Tetragonal Ba2RuRhPb2 from first principles

This crystal was modelled from Ba2RuRhGe2 (P-4m2) by replacing Ge by Pb.

Structure relaxed by PBEsol in our DFT code. Relaxed separately: the hybrid HSE06 (our DFT code), the machine-learned potential PET-MAD-S 1.6 and r2SCAN (VASP).

Computing times, on virtual CPUs of a shared AMD EPYC server
Method | k-points | One run
PBEsol (our DFT code) | 8×8×4 | 51 s on 1 CPU
r2SCAN (VASP) | 8×8×4 | not given
HSE06 (our DFT code) | 7×7×3 | 53 s on 4 CPUs
PET-MAD-S 1.6 | n/a | under 1 s on 1 CPU
One run is the wall time to compute the 6-atom cell from scratch, at fixed geometry with those k-points, plus any analysis of its bands, orbitals and charges, which differs between methods.

HSE06 tends to make a metal's bands too wide and its moments too large, so a GGA is often nearer to measurement. The density of states is a broadened average over interpolated bands, and can be 20% or more from the value at the Fermi level itself.

The crystal is tetragonal (P-4m2). Its primitive cell in POSCAR format:
Ba2RuRhPb2
1.0
4.6868 0 0
0 0 -4.6868
0 7.8253 0
Pb Ru Rh Ba
2 1 1 2
Direct
0 0.5 0.8189
0.5 0 0.1811
0 0 0
0.5 0.5 0
0 0.5 0.3031
0.5 0 0.6969

Property | Method and value
Formation energy (eV/atom) | PBEsol gives −0.227, HSE06 gives −0.350, PET-MAD-S 1.6 gives −0.344, r2SCAN gives −0.330
Volume per atom (Å³) | PBEsol gives 28.65, HSE06 gives 29.82, PET-MAD-S 1.6 gives 29.76, r2SCAN gives 29.87
Bulk modulus (GPa) | PBEsol gives 38, HSE06 gives 35, PET-MAD-S 1.6 gives 36, r2SCAN gives 36
Density of states at E_F (states/eV per atom) | PBEsol gives 0.76, HSE06 gives 0.61, r2SCAN gives 0.71
Shear modulus (GPa) | PBEsol gives 19, HSE06 gives 20, PET-MAD-S 1.6 gives 20, r2SCAN gives 19
Debye temperature from elasticity (K) | PBEsol gives 159, HSE06 gives 167, PET-MAD-S 1.6 gives 164, r2SCAN gives 163

It has no band gap in PBEsol. It has none in HSE06 either. Local-orbital PBEsol in the program CP2K disagrees on the formation energy, giving −0.062 eV/atom. r2SCAN in our DFT code has no result, as it relaxes the parent to another structure.

At 0 K, PBEsol finds no imaginary vibration at the zone centre.